Computed properties of Mg2Rh3Ge2 (R-3m)

The starting structure is a calculated one from the Alexandria database (agm005557783).

How was it computed?
r2SCAN: meta-GGA DFT (our DFT code), gave the structure
PBEsol: plane-wave DFT (our DFT code), relaxed for itself
PET-MAD-S 1.6: machine-learned potential, relaxed for itself

Computing times, on virtual CPUs of a shared AMD EPYC server
Method | k-points | One run
r2SCAN (our DFT code) | 10×10×10 | 60 s on 1 CPU
r2SCAN (VASP) | 10×10×10 | not given
PBEsol (our DFT code) | 10×10×10 | 53 s on 1 CPU
r2SCAN+SOC (our DFT code) | 10×10×10 | 74 s on 2 CPUs
OFR2 (VASP) | 10×10×10 | not given
HSE06 (our DFT code) | 10×10×10 | 40 s on 16 CPUs
PET-MAD-S 1.6 | n/a | under 1 s on 1 CPU
One run is the wall time to compute the 7-atom cell from scratch, at fixed geometry with those k-points, plus any analysis of its bands, orbitals and charges, which differs between methods.

The density of states is a broadened average over interpolated bands, and can be 20% or more from the value at the Fermi level itself.

Where are the atoms?
The crystal is trigonal (R-3m). Its primitive cell in POSCAR format:
Mg2Rh3Ge2
1.0
-2.1306 3.6903 0
2.1306 3.6903 0
-2.1306 -1.2301 -6.9866
Mg Ge Rh
2 2 3
Direct
0.1294 0.7413 0.612
0.8706 0.2587 0.388
0.3891 0.2217 0.8326
0.6109 0.7783 0.1674
0 0 0
0.2654 0.4693 0.2039
0.7346 0.5307 0.7961

What does the calculation predict?
Property | r2SCAN | PBEsol | PET-MAD-S 1.6
Formation energy (eV/atom) | −0.567 | −0.563 | −0.561
Volume per atom (Å³) | 15.70 | 15.55 | 15.63
Bulk modulus (GPa) | n/a | 127 | 122
Density of states at E_F (states/eV per atom) | 0.44 | 0.47 | n/a
Shear modulus (GPa) | n/a | 56 | 45
Debye temperature from elasticity (K) | n/a | 362 | 325
Highest phonon at Γ (cm⁻¹) | n/a | 305 | 313

It has no band gap in r2SCAN. It has none in HSE06 either.

What is known of its stability?
At 0 K, PBEsol finds no imaginary vibration at the zone centre.